Orthorhombic LaFeSb3 from first principles

The starting structure is that of LaCrSb3 (Pbcm), with Cr replaced by Fe.

Method
VASP relaxed the atoms and the lattice in PBE, with PBE PAW potentials (Fe_pv, Sb, La), a 520 eV cutoff, Gaussian smearing of 0.1 eV and 2×4×5 k-points along the computed cell's own vectors. The spins are collinear and spin–orbit coupling is left out, so no moment has an orbital part. An atom's moment is the part within a sphere round it, so the atoms' moments needn't add up to the cell's. In a test, such moments on V to Ni lay typically 0.2 to 0.4 μB from measured ordered moments. In a test, a search of spin orders like the one below ended with antiparallel spins for three in four known antiferromagnets, and with parallel ones for seven in eight ferromagnets.

Computing times, on virtual CPUs of a shared server
Method | k-points | Work | Runs | Total CPU time
PBE (VASP) | 2×4×5 | 1 cell of 20 atoms, relaxed | 5 | 8.9 h
A total includes any relaxation, mostly from another method's geometry, and further runs for band edges, spin states, other properties or references, whose cells and meshes can differ.

The PBE formation energy is against the pure elements, each relaxed by the same method, and has no fitted corrections. In a test on known compounds, such values lay typically 0.05 eV per atom from measured enthalpies, and over 0.18 in one case of ten. It doesn't show whether the crystal is stable against other compounds.

Structure
The crystal is orthorhombic (Pbcm). Its 20-atom cell in extended XYZ format, in Å:
20
Lattice="13.1901 0 0 0 6.1455 0 0 0 6.1006" pbc="T T T"
Fe 1.191 4.609 3.05
Fe 12 1.536 0
Fe 12 1.536 3.05
Fe 1.191 4.609 0
Sb 12.461 3.651 1.525
Sb 0.729 2.494 4.575
Sb 12.461 5.567 4.575
Sb 0.729 0.579 1.525
Sb 10.464 6.141 1.525
Sb 2.726 0.005 4.575
Sb 10.464 3.078 4.575
Sb 2.726 3.068 1.525
Sb 6.583 4.609 3.05
Sb 6.608 1.536 0
Sb 6.608 1.536 3.05
Sb 6.583 4.609 0
La 9.194 3.056 1.525
La 3.996 3.09 4.575
La 9.194 0.017 4.575
La 3.996 6.128 1.525

Spin moments in μB, in the same order of atoms:
PBE: 1.48 1.48 1.48 1.48 −0.06 −0.06 −0.06 −0.06 −0.01 −0.01 −0.01 −0.01 0.00 0.00 0.00 0.00 0.01 0.01 0.01 0.01

Results
Property | Method and value
Net spin moment of the 20-atom cell | PBE gives 5.53 μB
Formation energy | PBE gives −0.516 eV/atom
Volume | PBE gives 24.73 Å³ per atom

In PBE the state given has parallel spins, and no gap or one of under 0.1 eV. Its spins started with sizes of 3 μB on Fe. The crystal was first relaxed from a start with parallel spins, and two other patterns of signs were then tried at that geometry. The first state is the one given. The nearest other had antiparallel spins that cancel, and lay 16 meV per atom of Fe above it. An order that wasn't tried may lie lower. The relaxation kept the symmetry of the atoms and their starting spins. Any distortions of under 0.02 Å were then averaged out.